InGaB3As5 (Cm)

This crystal was derived from InGa4As5 (Imm2; itself made from GaAs by substitution) by replacing 75% of the Ga by B in an ordered pattern.

Method
Our DFT code relaxed the cell in r2SCAN, with our DFT code's soft PAW datasets, plane waves to 500 eV, Gaussian smearing of 0.1 eV. That geometry also served for the hybrid HSE06 (VASP) and the hybrid HISS+SOC (our DFT code). A copy was also relaxed with PBEsol (our DFT code).

Computing times, on virtual CPUs of a shared AMD EPYC server
Method | k-points | One run
r2SCAN (our DFT code) | 8×8×8 | 2.6 min on 2 CPUs
PBEsol (our DFT code) | 8×8×8 | 2.8 min on 1 CPU
r2SCAN+D3(BJ)-ATM (our DFT code) | 8×8×8 | 2.5 min on 1 CPU
HISS+SOC (our DFT code) | 5×5×5 | 3.4 min on 12 CPUs
HSE06 (VASP) | 5×5×5 | not given
One run is the wall time to compute the 10-atom cell from scratch, at fixed geometry with those k-points, plus any analysis of its bands, orbitals and charges, which differs between methods.

HISS is a doubly range-separated hybrid on PBE, with exact exchange only at middle range.

Structure
The crystal is monoclinic (Cm). Its primitive cell in POSCAR format:
InGaB3As5
1.0
-3.6388 0 0
0 -0.0008 -5.344
1.8194 -9.1597 -2.6734
B Ga As In
3 1 5 1
Direct
0.105 0.9026 0.21
0.7003 0.3096 0.4006
0.8972 0.096 0.7944
0.2918 0.7069 0.5836
0.6187 0.6707 0.2373
0.1878 0.0981 0.3756
0.8002 0.4084 0.6005
0.3931 0.8895 0.7863
0 0.1723 0
0.5059 0.4958 0.0117

In has 4 As at 2.53 to 2.58 Å; Ga has 4 As at 2.40 to 2.45 Å; B has 4 As at 2.11 to 2.19 Å.

Properties
Band gap (eV): r2SCAN gives 0.43, HSE06 gives 0.79, PBEsol gives 0.00, HISS+SOC gives 0.99
Formation energy (eV/atom): r2SCAN gives −0.015, PBEsol gives 0.076
Volume per atom (Å³): r2SCAN gives 17.81, PBEsol gives 17.56
Harmonic-mean electron mass (m_e): r2SCAN gives 0.355
Harmonic-mean hole mass (m_e): r2SCAN gives 0.26

In r2SCAN the valence edge is mainly As p.

Stability
At 0 K, r2SCAN finds no imaginary vibration at the zone centre. Its r2SCAN energy of mixing from InGa4As5 and InB4As5 in the Imm2 structure is +65 meV/atom.